Relaxed structures: KLaCl4

One point defect at a time was put into KLaCl4: Cl vacancy (10-fold site); Cl vacancy (4-fold site). The perfect cell has 24 atoms. Its lattice was held, and the atoms relaxed.

KLaCl4 (R-3m), relaxed in PBE (VASP):
{"group": "R-3m", "cell": {"a": 5.064, "c": 25.083}, "sites": [["Cl", "6c", 0, 0, 0.1389], ["Cl", "6c", 0, 0, 0.3897], ["K", "3a", 0, 0, 0], ["La", "3b", 0, 0, 0.5]]}

A neutral Cl vacancy (10-fold site) in KLaCl4 (R-3m), 24-atom cell, spin-polarized, relaxed in PBE (VASP):
{"group": "R3m", "cell": {"a": 10.128, "c": 25.083}, "sites": [["Cl", "3a", 0, 0, 0.3876], ["Cl", "3a", 0, 0, 0.6078], ["Cl", "3a", 0, 0, 0.8643], ["Cl", "9b", 0.0008, 0.5004, 0.1391], ["Cl", "9b", 0.0182, 0.5091, 0.8544], ["Cl", "9b", 0.1689, 0.3378, 0.9462], ["Cl", "9b", 0.1764, 0.3529, 0.7254], ["K", "3a", 0, 0, 0.9966], ["K", "9b", 0.1671, 0.3343, 0.3352], ["La", "3a", 0, 0, 0.497], ["La", "9b", 0.0028, 0.5014, 0.5023]]}

A neutral Cl vacancy (4-fold site) in KLaCl4 (R-3m), 24-atom cell, spin-polarized, relaxed in PBE (VASP):
{"group": "R3m", "cell": {"a": 10.128, "c": 25.083}, "sites": [["Cl", "3a", 0, 0, 0.116], ["Cl", "3a", 0, 0, 0.3561], ["Cl", "3a", 0, 0, 0.6369], ["Cl", "9b", 0, 0.5, 0.1118], ["Cl", "9b", 0.0004, 0.5002, 0.8888], ["Cl", "9b", 0.0025, 0.5013, 0.3646], ["Cl", "9b", 0.0152, 0.5076, 0.6337], ["K", "3a", 0, 0, 0.5001], ["K", "9b", 0.1689, 0.3377, 0.833], ["La", "3a", 0, 0, 0.0067], ["La", "9b", 0.1674, 0.3349, 0.3329]]}
